Computed properties of MgVRh4Ga2 (P4/mmm)

The starting structure is a calculated one from the Open Quantum Materials Database.

PBEsol: plane-wave DFT (VASP), gave the structure
r2SCAN+SOC: meta-GGA DFT (VASP), at the PBEsol geometry
MACE-MPA-0: machine-learned potential, relaxed for itself

Computing times, on virtual CPUs of a shared Intel Xeon server
Method | k-points | One run
PBEsol (VASP) | 8×8×6 | not given
r2SCAN+SOC (VASP) | 8×8×6 | not given
r2SCAN (VASP) | 8×8×6 | not given
MACE-MPA-0 | n/a | under 1 s on 1 CPU
PBEsol+DMFT (w2dynamics) | 10×10×8 | 12 min on 8 CPUs
One run is the wall time to compute the 8-atom cell from scratch, at fixed geometry with those k-points, plus any analysis of its bands, orbitals and charges, which differs between methods. DMFT's k-points and times are for primitive cells, which can have fewer atoms, and one run covers its bands and all the iterations of its loop.

The anisotropy is the energy with the spins across an axis, as a mean over such directions, less that with them along it. Here that axis is the crystal's main axis of symmetry. It is the spin-orbit part alone, with no dipolar or shape energy, for a perfectly ordered crystal at 0 K, from the magnetic force theorem on a finer k-mesh than the one listed (in the first method, 15×15×11). In tests on 17 metals, PBEsol gave the measured sign for 16, but came within a factor of two for only 10. Bulk MgVRh4Ga2 was computed with parallel spins. At its relaxed geometry under PBEsol, one antiparallel start ends about 15 meV per magnetic atom higher, and no other order was tried.

The crystal is tetragonal (P4/mmm). Its primitive cell in POSCAR format:
MgVRh4Ga2
1.0
4.2474 0 0
0 4.2474 0
0 0 6.0234
Mg V Ga Rh
1 1 2 4
Direct
0 0 0
0.5 0.5 0.5
0 0 0.5
0.5 0.5 0
0 0.5 0.2582
0 0.5 0.7418
0.5 0 0.2582
0.5 0 0.7418

Method | Formation energy (eV/atom) | Spin moment per atom (μB) | Volume per atom (Å³) | Magnetocrystalline anisotropy (positive for an easy axis), in meV/atom
PBEsol | −0.625 | 0.09 | 13.58 | 0.036
r2SCAN+SOC | n/a | 0.14 | n/a | n/a
MACE-MPA-0 | −0.636 | n/a | 14.15 | n/a

It has no band gap in PBEsol, and the states at the Fermi level are mainly V d and Rh d. Dynamical mean-field theory (PBEsol+DMFT in w2dynamics; U = 4.5 eV and J = 0.67 eV on Rh d; U = 4.9 eV and J = 0.64 eV on V d) describes the paramagnet at 600 K. Such results depend on U and J. The paramagnet is a Fermi liquid. It has a mass enhancement of 1.4 and unscreened d moments of up to 0.7 μB.

At 0 K, MACE-MPA-0 finds no imaginary vibration in a supercell of 64 atoms.